Relaxed structures: HfNbCN

In HfNbCN, a fraction x of the N atoms was replaced by P. Every composition used one cell of 8 atoms with 2 of these sites, and the atoms and the lattice relaxed.

HfNbCN (P4/mmm), relaxed in vdW-DF-cx (Quantum ESPRESSO):
{"group": "P4/mmm", "cell": {"a": 3.188, "c": 4.456}, "sites": [["C", "1b", 0, 0, 0.5], ["Hf", "1d", 0.5, 0.5, 0.5], ["N", "1c", 0.5, 0.5, 0], ["Nb", "1a", 0, 0, 0]]}

Hf2Nb2C2PN (I4/mmm), relaxed in vdW-DF-cx (Quantum ESPRESSO):
{"group": "I4/mmm", "cell": {"a": 4.702, "c": 9.247}, "sites": [["C", "4d", 0, 0.5, 0.25], ["Hf", "4e", 0, 0, 0.2684], ["N", "2b", 0, 0, 0.5], ["Nb", "4c", 0, 0.5, 0], ["P", "2a", 0, 0, 0]]}

HfNbCP (P4/mmm), relaxed in PBEsol (VASP):
{"group": "P4/mmm", "cell": {"a": 3.413, "c": 4.859}, "sites": [["C", "1b", 0, 0, 0.5], ["Hf", "1d", 0.5, 0.5, 0.5], ["Nb", "1a", 0, 0, 0], ["P", "1c", 0.5, 0.5, 0]]}

HfNbCP (P4/mmm), relaxed in vdW-DF-cx (Quantum ESPRESSO):
{"group": "P4/mmm", "cell": {"a": 3.42, "c": 4.869}, "sites": [["C", "1b", 0, 0, 0.5], ["Hf", "1d", 0.5, 0.5, 0.5], ["Nb", "1a", 0, 0, 0], ["P", "1c", 0.5, 0.5, 0]]}

HfNbCP (P4/mmm), relaxed in r2SCAN (VASP):
{"group": "P4/mmm", "cell": {"a": 3.436, "c": 4.896}, "sites": [["C", "1b", 0, 0, 0.5], ["Hf", "1d", 0.5, 0.5, 0.5], ["Nb", "1a", 0, 0, 0], ["P", "1c", 0.5, 0.5, 0]]}
